Relaxed structures: SnGeTe2

In SnGeTe2, one Ge atom in 8 (site 2 of 2) was replaced by Al, In or Pb. All runs used one cell of 32 atoms, in which the atoms and the lattice relaxed.

SnGeTe2 (Pm), relaxed in r2SCAN:
{"group": "Pm", "cell": {"a": 4.551, "b": 4.339, "c": 12.571, "beta": 93.55}, "sites": [["Ge", "1a", 0.0412, 0, 0.9984], ["Ge", "1b", 0.5175, 0.5, 0.2414], ["Sn", "1a", 0.9767, 0, 0.4943], ["Sn", "1b", 0.5034, 0.5, 0.7499], ["Te", "1a", 0.9221, 0, 0.2556], ["Te", "1a", 0.9756, 0, 0.7736], ["Te", "1b", 0.4477, 0.5, 0.0187], ["Te", "1b", 0.4478, 0.5, 0.5102]]}

SnGeTe2 (Pm), relaxed in HSEsol+SOC:
{"group": "Pm", "cell": {"a": 4.438, "b": 4.291, "c": 12.297, "beta": 92.22}, "sites": [["Ge", "1a", 0.0296, 0, 0.0009], ["Ge", "1b", 0.5145, 0.5, 0.2445], ["Sn", "1a", 0.9827, 0, 0.4963], ["Sn", "1b", 0.499, 0.5, 0.7511], ["Te", "1a", 0.9316, 0, 0.2538], ["Te", "1a", 0.9717, 0, 0.7713], ["Te", "1b", 0.4491, 0.5, 0.0173], ["Te", "1b", 0.4538, 0.5, 0.5068]]}

Al substituting for Ge (site 2 of 2) in SnGeTe2 (Pm), 1 in 8, relaxed in r2SCAN:
32
Lattice="9.0649 0 0.5666 4.5324 -8.6389 0.2833 -4.4577 0 -12.7868" pbc="T T T"
Sn -2.117 -2.158 -9.698
Sn 2.42 -6.479 -9.43
Te 0.287 -4.32 -9.372
Sn 2.416 -2.161 -9.415
Sn 6.951 -6.479 -9.15
Te 4.822 -8.637 -9.103
Te 4.822 -4.322 -9.103
Te 4.82 0.001 -9.089
Sn 0.032 -0.003 -6.377
Sn 0.043 -4.323 -6.349
Sn 4.564 -4.317 -6.094
Te 2.465 -6.479 -5.873
Te 2.434 -2.154 -5.944
Sn 9.108 -8.635 -5.783
Te 6.95 -6.479 -5.693
Te 6.966 -2.165 -5.66
Ge 2.093 -2.134 -3.133
Ge 6.569 -6.479 -2.877
Te 4.656 -8.576 -2.777
Te 4.656 -4.383 -2.777
Ge 6.625 -2.185 -2.849
Al 11.322 -6.479 -2.491
Te 9.437 -8.616 -2.424
Te 9.437 -4.343 -2.424
Ge 4.418 -4.323 0.024
Te 2.602 -2.15 0.088
Ge 4.461 -0.005 0.059
Ge 8.994 -4.314 0.342
Te 7.145 -6.479 0.363
Te 7.135 -2.169 0.372
Ge 13.483 -8.635 0.59
Te 11.639 -6.479 0.58

Al substituting for Ge (site 2 of 2) in SnGeTe2 (Pm), 1 in 8, relaxed in PBEsol:
32
Lattice="8.7508 0 0.3649 4.3754 -8.6084 0.1825 -4.0432 0 -12.3959" pbc="T T T"
Sn -1.826 -2.149 -9.363
Te 0.428 -4.306 -9.259
Te 0.431 0.001 -9.263
Sn 2.549 -6.456 -9.176
Sn 2.549 -2.155 -9.181
Te 4.806 -4.305 -9.081
Sn 6.931 -6.456 -9.024
Te 9.179 -8.607 -8.894
Sn 0.242 -4.309 -6.18
Sn 0.227 -0.004 -6.202
Sn 4.603 -4.3 -6.02
Te 2.481 -2.142 -5.915
Sn 8.993 -8.603 -5.816
Te 2.487 -6.456 -5.835
Te 6.848 -6.456 -5.763
Te 6.856 -2.162 -5.733
Ge 2.172 -2.122 -3.02
Ge 6.54 -6.456 -2.851
Te 4.588 -8.572 -2.821
Te 4.588 -4.341 -2.821
Ge 6.547 -2.182 -2.837
Te 9.062 -8.607 -2.621
Al 10.971 -6.456 -2.622
Te 9.062 -4.306 -2.621
Ge 4.301 -4.293 0.008
Te 2.423 -2.135 -0.018
Ge 8.696 -8.6 0.197
Te 6.795 -6.456 0.167
Ge 8.696 -4.313 0.197
Te 6.798 -2.169 0.164
Ge 8.676 -0.012 0.191
Te 11.172 -6.456 0.273

In substituting for Ge (site 2 of 2) in SnGeTe2 (Pm), 1 in 8, relaxed in r2SCAN:
32
Lattice="9.0423 0 0.557 4.5212 -8.7033 0.2785 -4.4375 0 -12.818" pbc="T T T"
Sn -2.096 -2.178 -9.709
Sn 2.432 -6.527 -9.462
Te 0.304 -4.35 -9.405
Sn 2.425 -2.174 -9.43
Te 0.307 -0.001 -9.408
Sn 6.957 -6.527 -9.112
Te 4.828 -4.35 -9.129
Te 4.825 -0.001 -9.127
Sn 0.052 -4.357 -6.375
Sn 4.562 -8.701 -6.129
Te 2.452 -6.527 -6.134
Sn 4.562 -4.354 -6.129
Te 2.43 -2.169 -5.972
Sn 9.094 -8.698 -5.818
Te 6.947 -6.527 -5.71
Te 6.951 -2.182 -5.694
Ge 2.106 -2.116 -3.131
Ge 6.627 -2.235 -2.853
Ge 6.648 -6.527 -2.831
Te 4.708 -0.134 -2.76
Te 4.767 -8.66 -2.746
Te 4.767 -4.395 -2.746
In 11.254 -6.527 -2.519
Te 9.229 -4.218 -2.482
Ge 4.398 -0.051 -0.003
Ge 4.447 -8.683 0.068
Ge 4.447 -4.372 0.068
Te 2.575 -2.214 0.097
Te 7.104 -6.527 0.313
Ge 8.919 -4.301 0.275
Te 7.096 -2.138 0.376
Te 11.649 -6.527 0.692

In substituting for Ge (site 2 of 2) in SnGeTe2 (Pm), 1 in 8, relaxed in PBEsol:
32
Lattice="8.7472 0 0.3727 4.3736 -8.6514 0.1863 -4.0533 0 -12.4638" pbc="T T T"
Sn -1.825 -2.162 -9.42
Sn 2.554 -6.489 -9.265
Te 0.418 -4.325 -9.288
Te 0.42 -0.001 -9.292
Sn 2.549 -2.164 -9.233
Te 4.793 -4.325 -9.106
Te 4.791 -0.001 -9.102
Sn 6.931 -6.489 -9.008
Sn 0.239 -4.326 -6.222
Sn 0.238 -0.004 -6.241
Te 2.483 -6.489 -6.092
Sn 4.612 -4.322 -6.055
Sn 4.613 0 -6.036
Te 2.471 -2.165 -5.939
Te 6.845 -2.161 -5.753
Te 6.841 -6.489 -5.748
Ge 2.212 -2.111 -3.034
Te 4.663 -8.65 -2.806
Ge 6.607 -6.489 -2.836
Te 4.663 -4.327 -2.806
Ge 6.585 -2.214 -2.848
Te 4.527 -0.113 -2.826
In 10.979 -6.489 -2.67
Te 8.9 -4.213 -2.64
Ge 4.315 -8.64 0.021
Ge 4.315 -4.338 0.021
Te 2.399 -2.183 0.003
Ge 4.285 -0.029 -0.018
Te 6.776 -6.489 0.143
Ge 8.659 -4.296 0.168
Te 6.773 -2.143 0.189
Te 11.163 -6.489 0.436

Pb substituting for Ge (site 2 of 2) in SnGeTe2 (Pm), 1 in 8, relaxed in r2SCAN:
32
Lattice="9.1198 0 0.0455 4.5599 -8.7299 0.0228 -3.7546 0 -12.6362" pbc="T T T"
Ge 5.175 -4.354 -12.577
Ge 0.615 -0.011 -12.599
Ge 9.737 -8.72 -12.487
Ge 0.617 -4.375 -12.532
Te 0.743 -0.001 -9.764
Te 0.742 -4.36 -9.725
Te 5.302 -4.364 -9.741
Te 5.302 -0.005 -9.703
Sn 2.869 -6.547 -9.507
Sn 2.862 -2.187 -9.457
Sn 7.419 -6.547 -9.416
Sn 7.421 -2.178 -9.435
Te 2.944 -6.547 -6.494
Te 7.477 -6.547 -6.367
Te 2.916 -2.205 -6.441
Te 7.476 -2.16 -6.418
Sn 5.081 -8.722 -6.239
Sn 5.081 -4.373 -6.239
Sn 0.451 -4.332 -6.217
Sn 5.011 -0.033 -6.194
Te 5.177 -8.71 -3.222
Te 5.177 -4.385 -3.222
Te 9.562 -4.215 -3.188
Te 5.002 -0.15 -3.211
Pb 2.491 -6.547 -3.134
Ge 7.018 -6.547 -3.025
Ge 2.396 -2.166 -3.026
Ge 6.956 -2.199 -3.004
Te 7.11 -6.547 -0.209
Te 2.538 -2.188 -0.214
Te 7.098 -2.177 -0.191
Te 11.672 -6.547 -0.016

Pb substituting for Ge (site 2 of 2) in SnGeTe2 (Pm), 1 in 8, relaxed in PBEsol:
32
Lattice="8.8158 0 0.2321 4.4079 -8.6533 0.116 -3.8888 0 -12.4428" pbc="T T T"
Te 0.521 -4.325 -9.467
Te 0.527 -0.003 -9.488
Te 4.935 -4.323 -9.372
Te 4.929 -0.002 -9.351
Sn 2.665 -6.49 -9.313
Sn -1.751 -2.156 -9.328
Sn 2.657 -2.17 -9.212
Sn 7.06 -6.49 -9.053
Te 2.641 -6.49 -6.278
Te 2.629 -2.179 -6.152
Sn 0.376 -0.003 -6.153
Sn 0.344 -4.315 -6.13
Te 7.043 -6.49 -5.978
Sn 4.784 -4.324 -6.037
Te 7.037 -2.148 -6.036
Sn 4.752 -0.012 -6.014
Te 0.439 -0.021 -3.1
Pb 2.337 -6.49 -3.048
Te 4.847 -4.306 -2.984
Ge 2.296 -2.174 -2.979
Te 4.646 -0.126 -2.983
Ge 6.734 -6.49 -2.889
Te 9.053 -4.2 -2.867
Ge 6.704 -2.152 -2.863
Te 2.409 -2.187 -0.13
Te 6.833 -6.49 -0.044
Te 6.817 -2.14 -0.014
Ge 4.306 -4.336 0.111
Ge 4.294 -0.02 0.061
Ge 8.701 -4.306 0.177
Ge 13.121 -8.644 0.344
Te 11.236 -6.49 0.256

Pb substituting for Ge (site 2 of 2) in SnGeTe2 (Pm), 1 in 8, relaxed in HSEsol+SOC:
32
Lattice="8.902 0 0.1411 4.451 -8.6254 0.0706 -3.7985 0 -12.4103" pbc="T T T"
Ge 0.525 -4.315 -12.307
Ge 9.427 -8.623 -12.166
Te 0.638 -4.31 -9.498
Te 5.093 -4.311 -9.453
Te 0.642 -0.002 -9.523
Te 5.089 -0.003 -9.428
Sn 2.729 -6.469 -9.31
Sn -1.729 -2.152 -9.308
Sn 2.722 -2.16 -9.238
Sn 7.169 -6.469 -9.133
Te 2.77 -6.469 -6.32
Te 2.751 -2.173 -6.228
Te 7.202 -2.14 -6.157
Te 7.207 -6.469 -6.098
Sn 0.365 -4.294 -6.107
Sn 4.859 -4.313 -6.069
Sn 0.408 0 -6.139
Sn 4.816 -0.019 -6.036
Te 4.983 -4.312 -3.071
Te 4.793 -0.139 -3.062
Te 0.532 0 -3.141
Te 9.244 -4.174 -2.991
Ge 2.33 -2.144 -2.979
Ge 6.827 -6.469 -2.933
Pb 11.271 -6.469 -2.902
Ge 6.781 -2.168 -2.909
Te 2.466 -2.163 -0.169
Te 6.928 -6.469 -0.121
Te 6.917 -2.15 -0.099
Te 11.383 -6.469 0.131
Ge 8.765 -4.303 0.121
Ge 4.314 -0.009 0.05
